Bi2LiCuS4 (Pm)

Bi2LiCuS4 was derived from Sc2AgCuS4 (Pm; itself made from ScCuS2 by substitution) by replacing Sc by Bi, then replacing Ag by Li.

Structure relaxed by PBEsol in the program GPAW. Also run on that structure: the hybrid PBE0 (VASP) and optB88-vdW+U (VASP; U = 5.2 eV on Cu d).

Computing times, on virtual CPUs of a shared server
Method | k-points | One run
PBEsol (GPAW) | 4×7×4 | 2.7 min on 2 CPUs
optB88-vdW+U (VASP) | 4×7×4 | not given
PBE0 (VASP) | 3×4×2 | not given
One run is the wall time to compute the 8-atom cell from scratch, at fixed geometry with those k-points, plus any analysis of its bands, orbitals and charges, which differs between methods.

The PBE0 k-mesh misses a band edge, which was reached by a step of 0.16 eV along the PBEsol bands. Spin-orbit coupling is left out of the properties listed below, though the crystal holds Bi. The formation energy's elemental references include the S8 molecule.

Property | Method and value
Band gap (eV) | PBEsol gives 0.74, PBE0 gives 2.28, optB88-vdW+U gives 1.10
Formation energy (eV/atom) | PBEsol gives −0.534
Volume per atom (Å³) | PBEsol gives 21.96
Harmonic-mean electron mass (m_e) | PBEsol gives 0.203, optB88-vdW+U gives 0.239

In PBEsol the gap is direct; the valence edge is mainly Cu d and S p; the conduction edge is mainly Bi p and S s.

At 0 K, the machine-learned potential PET-OMat-S+D3(BJ) finds no imaginary vibration in a supercell of 64 atoms.

The crystal is monoclinic (Pm). Its primitive cell in JSON:
{"lattice_angstrom": [[6.4629, 0.0, 0.0228], [0.0, 3.9633, 0.0], [0.0241, 0.0, 6.8591]], "species": ["S", "S", "S", "S", "Bi", "Bi", "Cu", "Li"], "fractional": [[0.7327, 0.0, 0.8452], [0.2207, 0.5, 0.6596], [0.7118, 0.5, 0.3238], [0.25, 0.0, 0.1682], [0.0105, 0.5, 0.0029], [0.9967, 0.0, 0.4921], [0.6042, 0.0, 0.1687], [0.5877, 0.5, 0.6728]]}